Relaxed structures: In3AlO6

In In3AlO6, every In atom was replaced by Ga or Y. Each began in the structure of In3AlO6, and the atoms and the lattice relaxed within its symmetry.

Ga3AlO6 (R3), held on the lattice of In3AlO6, relaxed in PBE (VASP):
{"group": "R3", "cell": {"a": 5.392, "c": 14.262}, "sites": [["Al", "3a", 0, 0, 0.838], ["Ga", "3a", 0, 0, 0.1562], ["Ga", "3a", 0, 0, 0.4516], ["Ga", "3a", 0, 0, 0.6459], ["O", "9b", 0.0013, 0.6917, 0.5557], ["O", "9b", 0.007, 0.2963, 0.7471]]}
